Crystal record: Ni4AgCuSn2 (R-3m)

The starting structure is that of Ni2CuSn (Fm-3m), with half of the Cu replaced by Ag in one ordered arrangement.

Method
Structure relaxed by PBEsol in the program GPAW. Relaxed separately: the machine-learned potential PET-OMat-S.

Computing times, on virtual CPUs of a shared server
Method | k-points | One run
PBEsol (GPAW) | 10×10×10 | 7.4 min on 8 CPUs
r2SCAN (VASP) | 10×10×10 | not given
PET-OMat-S | n/a | under 1 s on 1 CPU
One run is the wall time to compute the 8-atom cell from scratch, at fixed geometry with those k-points, plus any analysis of its bands, orbitals and charges, which differs between methods.

The density of states is a broadened average over interpolated bands, and can be 20% or more from the value at the Fermi level itself. The properties listed below are for a state with no moment on Ni. The k-mesh alone can make changes of about 3% in the density of states, so its trend here is hardly resolved.

Structure
The crystal is trigonal (R-3m). Its primitive cell in extended XYZ format, in Å:
8
Lattice="0 4.2313 0 0 2.1157 3.6645 6.9499 -2.1157 -1.2215" pbc="T T T"
Ni 0.981 2.116 1.221
Ni 2.672 0 0
Ni 4.278 4.231 2.443
Ni 5.969 2.116 1.221
Cu 3.475 2.116 1.221
Ag 0 0 0
Sn 1.742 4.231 2.443
Sn 5.208 0 0

Properties
Property | Method and value
Formation energy (eV/atom) | PBEsol gives −0.132, PET-OMat-S gives −0.090
Volume per atom (Å³) | PBEsol gives 13.47, PET-OMat-S gives 14.02
Bulk modulus (GPa) | PET-OMat-S gives 140
Density of states at E_F (states/eV per atom) | PBEsol gives 0.52

It has no band gap in PBEsol, and the states at the Fermi level are mainly Ni d.

Stability
At 0 K, PET-OMat-S finds no imaginary vibration in a supercell of 32 atoms.